Relaxed structures: MgIn2Se4

In a sheet of MgIn2Se4, every In atom was replaced by Al, Sc or Bi. Each began in the structure of MgIn2Se4, and the atoms and the in-plane lattice relaxed within its symmetry.

A sheet of MgIn2Se4, relaxed in PBEsol (VASP):
7
Lattice="4.0609 0 0 -2.0305 3.5169 0 0 0 23.1778" pbc="T T F"
Se 0 0 6.522
In 2.03 1.172 7.751
Se 2.03 1.172 10.256
Mg 0 0 11.589
Se 0 2.345 12.922
In 0 2.345 15.427
Se 0 0 16.656

A sheet of MgAl2Se4, relaxed in PBEsol (VASP):
7
Lattice="3.8687 0 0 -1.9343 3.3504 0 0 0 22.6223" pbc="T T F"
Se 0 0 6.513
Al 1.934 1.117 7.591
Se 1.934 1.117 9.887
Mg 0 0 11.311
Se 0 2.234 12.736
Al 0 2.234 15.032
Se 0 0 16.109

A sheet of MgSc2Se4, relaxed in PBEsol (VASP):
7
Lattice="4.0892 0 0 -2.0446 3.5414 0 0 0 23.0832" pbc="T T F"
Se 0 0 6.631
Sc 2.045 1.18 7.692
Se 2.045 1.18 10.152
Mg 0 0 11.542
Se 0 2.361 12.931
Sc 0 2.361 15.391
Se 0 0 16.452

A sheet of MgBi2Se4, unstable to distortion according to a learned potential, relaxed in PBEsol (VASP):
7
Lattice="4.4033 0 0 -2.2017 3.8134 0 0 0 23.7086" pbc="T T F"
Se 0 0 6.701
Bi 2.202 1.271 7.917
Se 2.202 1.271 10.64
Mg 0 0 11.854
Se 0 2.542 13.068
Bi 0 2.542 15.792
Se 0 0 17.007

A sheet of MgBi2Se4, held on the lattice of MgIn2Se4, relaxed in PBEsol (VASP):
7
Lattice="4.0609 0 0 -2.0305 3.5169 0 0 0 23.1778" pbc="T T F"
Se 0 0 5.909
Bi 2.03 1.172 7.479
Se 2.03 1.172 10.215
Mg 0 0 11.589
Se 0 2.345 12.963
Bi 0 2.345 15.699
Se 0 0 17.268
